Crystal record: YScIn2N4 (R-3m)

This crystal was modelled from YScIn2N4 (R3m; itself made from ScN by substitution) by rearranging the Sc and Y atoms into a pattern of space group R-3m.

How was it computed?
We optimised the atoms and lattice with plane-wave PBEsol in VASP, keeping the symmetry. We then ran r2SCAN (VASP) on the result. For comparison we relaxed it with the machine-learned potential PET-MAD-S 1.6.

Computing times, on virtual CPUs of a shared server
Method | k-points | One run
PBEsol (VASP) | 5×5×5 | 4.1 min on 2 CPUs
r2SCAN (VASP) | 5×5×5 | 32 min on 2 CPUs
PET-MAD-S 1.6 | n/a | under 1 s on 1 CPU
One run is the wall time to compute the 16-atom cell from scratch, at fixed geometry with those k-points, plus any analysis of its bands, orbitals and charges, which differs between methods.

Where are the atoms?
The crystal is trigonal (R-3m). Its primitive cell in fractional coordinates:
a, b, c = 3.314, 3.314, 21.354 Å; α, β, γ = 90°, 94.45°, 120°
N 0.373 0.6865 0.0595
N 0.3727 0.1863 0.559
N 0.1236 0.5618 0.6854
N 0.1236 0.0618 0.1854
N 0.8745 0.9372 0.8117
N 0.8742 0.4371 0.3113
N 0.6282 0.8141 0.4422
N 0.619 0.3095 0.9285
Sc 0.2456 0.6228 0.8684
Sc 0.0016 0.5008 0.5023
Y 0.2502 0.1251 0.3753
Y 0.997 0.9985 0.9955
In 0.7482 0.8741 0.6223
In 0.7482 0.3741 0.1223
In 0.4989 0.7495 0.2484
In 0.4989 0.2495 0.7484

What is known of its stability?
At 0 K, PET-MAD-S 1.6 finds no imaginary vibration in a supercell of 64 atoms.

What does the calculation predict?
Property | PBEsol | PET-MAD-S 1.6 | r2SCAN
Band gap (eV) | 1.02 | n/a | 1.53
Formation energy (eV/atom) | −0.900 | −1.015 | n/a
Volume per atom (Å³) | 12.65 | 12.72 | n/a
Bulk modulus (GPa) | n/a | 176 | n/a

In PBEsol the gap is indirect; the valence edge is mainly N p; the conduction edge is mainly Y d and Sc d.